Orthorhombic LaY2S3 from first principles

This crystal was modelled from LaS (Fm-3m) by replacing 66.7% of the La by Y in an ordered pattern.

How was it computed?
Structure relaxed by PBE in the program VASP.

Computing times, on virtual CPUs of a shared server
Method | k-points | One run
PBE (VASP) | 9×9×9 | 3.4 min on 1 CPU
revTPSS (VASP) | 9×9×9 | 7.7 min on 2 CPUs
One run is the wall time to compute the 6-atom cell from scratch, at fixed geometry with those k-points, plus any analysis of its bands, orbitals and charges, which differs between methods.

The formation energy's elemental references include the S8 molecule. The plasma energy is the unscreened one, from the bands' slopes on the Fermi surface, which was sampled on a fine grid of its own, and not on the k-mesh. It is not the plasmon's energy, which is shifted by transitions between bands. Among metals that have been measured, Drude fits to optical data mostly come within 10% of such values for simple and noble metals. They are up to about 40% lower for transition metals and their compounds, and lower still for strongly correlated ones. The mean over directions is a root mean square. The product ρλ of resistivity and mean free path follows from the Fermi surface alone, which was sampled on a fine grid of its own, and not on the k-mesh. It assumes one mean free path λ for all electrons, and gives neither ρ nor λ by itself. The smaller it is, the less resistivity a thin film's or wire's surfaces add. As a guide to real films it is rough: among metals that have been measured, fits to resistivity against thickness match it for some, and are larger for most, at times tenfold. The mean over directions is a harmonic one.

Where are the atoms?
data_LaY2S3
_symmetry_space_group_name_H-M 'Immm'
_symmetry_Int_Tables_number 71
_cell_length_a 3.969
_cell_length_b 5.667
_cell_length_c 12.022
_cell_angle_alpha 90
_cell_angle_beta 90
_cell_angle_gamma 90
loop_
_atom_site_label
_atom_site_fract_x
_atom_site_fract_y
_atom_site_fract_z
S1 0.5 0 0
S2 0 0.5 0.1776
Y1 0 0 0.163
La1 0 0 0.5

What is known of its stability?
Its PBE energy of mixing from LaS and YS in the Fm-3m structure is +15 meV/atom.

What does the calculation predict?
Formation energy (eV/atom): PBE gives −2.052
Volume per atom (Å³): PBE gives 22.53
Drude plasma energy (mean over directions), in eV: PBE gives 5.82
Resistivity times mean free path, ρλ (mean over directions), in 10⁻¹⁶ Ω m²: PBE gives 11.3

It has no band gap in PBE, and the states at the Fermi level are mainly Y d and La d.